Relaxed structures: Fe3NiP4

In Fe3NiP4, every P atom was replaced by As or Sb. Each began in the structure of Fe3NiP4, and the atoms and the lattice relaxed within its symmetry.

Fe3NiP4 (Pm), relaxed in PBEsol (GPAW):
{"group": "Pm", "cell": {"a": 5.002, "b": 3.223, "c": 5.589, "beta": 90.3}, "sites": [["Fe", "1a", 0.4975, 0, 0.2978], ["Fe", "1a", 0.9966, 0, 0.1994], ["Fe", "1b", 0.0001, 0.5, 0.7999], ["Ni", "1b", 0.5016, 0.5, 0.6976], ["P", "1a", 0.3005, 0, 0.9252], ["P", "1a", 0.8196, 0, 0.5742], ["P", "1b", 0.1849, 0.5, 0.4182], ["P", "1b", 0.6991, 0.5, 0.0876]]}

Fe3NiP4 (Pm), relaxed in PBE (VASP):
{"group": "Pm", "cell": {"a": 5.043, "b": 3.247, "c": 5.638, "beta": 90.33}, "sites": [["Fe", "1a", 0.499, 0, 0.2962], ["Fe", "1a", 0.9977, 0, 0.2004], ["Fe", "1b", 0.999, 0.5, 0.7994], ["Ni", "1b", 0.5003, 0.5, 0.6982], ["P", "1a", 0.2988, 0, 0.9263], ["P", "1a", 0.8199, 0, 0.5734], ["P", "1b", 0.1849, 0.5, 0.4182], ["P", "1b", 0.7004, 0.5, 0.0878]]}

Fe3NiP4 (Pm), relaxed in LDA (CP2K):
{"group": "Pm", "cell": {"a": 4.952, "b": 3.189, "c": 5.536, "beta": 90.27}, "sites": [["Fe", "1a", 0.4977, 0, 0.2974], ["Fe", "1a", 0.9968, 0, 0.1996], ["Fe", "1b", 0.9999, 0.5, 0.8002], ["Ni", "1b", 0.5014, 0.5, 0.6974], ["P", "1a", 0.2993, 0, 0.9249], ["P", "1a", 0.8182, 0, 0.5744], ["P", "1b", 0.1863, 0.5, 0.4182], ["P", "1b", 0.7004, 0.5, 0.088]]}

Fe3NiAs4 (Pm), relaxed in PBEsol (GPAW):
{"group": "Pm", "cell": {"a": 5.214, "b": 3.434, "c": 5.842, "beta": 90.23}, "sites": [["As", "1a", 0.2944, 0, 0.9184], ["As", "1a", 0.8089, 0, 0.5814], ["As", "1b", 0.1947, 0.5, 0.4125], ["As", "1b", 0.7059, 0.5, 0.093], ["Fe", "1a", 0.4969, 0, 0.2952], ["Fe", "1a", 0.9966, 0, 0.2002], ["Fe", "1b", 0, 0.5, 0.801], ["Ni", "1b", 0.5027, 0.5, 0.6983]]}

Fe3NiAs4 (Pm), relaxed in PBE (VASP):
{"group": "Pm", "cell": {"a": 5.269, "b": 3.469, "c": 5.92, "beta": 90.28}, "sites": [["As", "1a", 0.2921, 0, 0.9195], ["As", "1a", 0.8084, 0, 0.5808], ["As", "1b", 0.1957, 0.5, 0.412], ["As", "1b", 0.7078, 0.5, 0.0932], ["Fe", "1a", 0.4985, 0, 0.2935], ["Fe", "1a", 0.9979, 0, 0.2014], ["Fe", "1b", 0.9984, 0.5, 0.8006], ["Ni", "1b", 0.5013, 0.5, 0.6991]]}

Fe3NiAs4 (Pm), relaxed in LDA (CP2K):
{"group": "Pm", "cell": {"a": 5.165, "b": 3.398, "c": 5.772, "beta": 90.2}, "sites": [["As", "1a", 0.2947, 0, 0.9181], ["As", "1a", 0.8091, 0, 0.5818], ["As", "1b", 0.1942, 0.5, 0.412], ["As", "1b", 0.7055, 0.5, 0.0935], ["Fe", "1a", 0.4964, 0, 0.296], ["Fe", "1a", 0.9959, 0, 0.1998], ["Fe", "1b", 0.0006, 0.5, 0.8021], ["Ni", "1b", 0.5036, 0.5, 0.6966]]}

Fe3NiAs4 (Pm), held on the lattice of Fe3NiP4, relaxed in PBEsol (GPAW):
{"group": "Pm", "cell": {"a": 5.003, "b": 3.223, "c": 5.59, "beta": 90.3}, "sites": [["As", "1a", 0.3025, 0, 0.9195], ["As", "1a", 0.8144, 0, 0.5799], ["As", "1b", 0.1888, 0.5, 0.415], ["As", "1b", 0.6973, 0.5, 0.0894], ["Fe", "1a", 0.4921, 0, 0.3025], ["Fe", "1a", 0.9924, 0, 0.1959], ["Fe", "1b", 0.0048, 0.5, 0.8045], ["Ni", "1b", 0.5078, 0.5, 0.6933]]}

Fe3NiAs4 (Pm), held on the lattice of Fe3NiP4, relaxed in PBE (VASP):
{"group": "Pm", "cell": {"a": 5.043, "b": 3.247, "c": 5.638, "beta": 90.33}, "sites": [["As", "1a", 0.3009, 0, 0.9203], ["As", "1a", 0.8142, 0, 0.5795], ["As", "1b", 0.1894, 0.5, 0.4146], ["As", "1b", 0.6986, 0.5, 0.0896], ["Fe", "1a", 0.4928, 0, 0.3015], ["Fe", "1a", 0.9929, 0, 0.1966], ["Fe", "1b", 0.004, 0.5, 0.8042], ["Ni", "1b", 0.5071, 0.5, 0.6938]]}

Fe3NiAs4 (Pm), held on the lattice of Fe3NiP4, relaxed in LDA (CP2K):
{"group": "Pm", "cell": {"a": 4.952, "b": 3.19, "c": 5.536, "beta": 90.27}, "sites": [["As", "1a", 0.3023, 0, 0.9198], ["As", "1a", 0.8149, 0, 0.5799], ["As", "1b", 0.1886, 0.5, 0.4145], ["As", "1b", 0.6972, 0.5, 0.0897], ["Fe", "1a", 0.492, 0, 0.3029], ["Fe", "1a", 0.9921, 0, 0.1957], ["Fe", "1b", 0.0048, 0.5, 0.805], ["Ni", "1b", 0.508, 0.5, 0.6926]]}
